Relaxed structures: LaVO2S

Hydrostatic pressure was applied to LaVO2S. The atoms and the lattice relaxed at each pressure.

LaVO2S (P4/mmm), spin-polarized, unstable to distortion according to a learned potential, relaxed in PBEsol (VASP):
{"group": "P4/mmm", "cell": {"a": 3.915, "c": 4.606}, "sites": [["La", "1d", 0.5, 0.5, 0.5], ["O", "2f", 0, 0.5, 0], ["S", "1b", 0, 0, 0.5], ["V", "1a", 0, 0, 0]]}

LaVO2S (P4/mmm), at 4 GPa, spin-polarized, relaxed in PBEsol (VASP):
{"group": "P4/mmm", "cell": {"a": 3.883, "c": 4.533}, "sites": [["La", "1d", 0.5, 0.5, 0.5], ["O", "2f", 0, 0.5, 0], ["S", "1b", 0, 0, 0.5], ["V", "1a", 0, 0, 0]]}

LaVO2S (P4/mmm), at 8 GPa, spin-polarized, relaxed in PBEsol (VASP):
{"group": "P4/mmm", "cell": {"a": 3.86, "c": 4.484}, "sites": [["La", "1d", 0.5, 0.5, 0.5], ["O", "2f", 0, 0.5, 0], ["S", "1b", 0, 0, 0.5], ["V", "1a", 0, 0, 0]]}
